Relaxed structures: PuOs2Si2

Films of PuOs2Si2 with (100) faces were cut to different thicknesses. Each has the bulk's composition, and bare surfaces. Indices refer to the conventional cell of the ordered crystal (I4/mmm). The in-plane lattice was held at the bulk's, and all atoms relaxed.

PuOs2Si2 (I4/mmm), spin-polarized, relaxed in r2SCAN:
{"group": "I4/mmm", "cell": {"a": 4.153, "c": 9.846}, "sites": [["Os", "4d", 0, 0.5, 0.25], ["Pu", "2a", 0, 0, 0], ["Si", "4e", 0, 0, 0.37]]}

The (100) surface of PuOs2Si2 (I4/mmm), 4.1 Å film, spin-polarized, relaxed in r2SCAN (doubtful):
10
Lattice="9.8467 0 0 0 4.1526 0 0 0 15.0408" pbc="T T F"
Si 1.228 2.076 6.156
Si 8.618 2.076 6.156
Os 2.344 0 6.791
Os 7.503 0 6.791
Pu 4.923 2.076 6.822
Pu 0 0 8.219
Os 2.579 2.076 8.249
Os 7.267 2.076 8.249
Si 3.695 0 8.885
Si 6.152 0 8.885
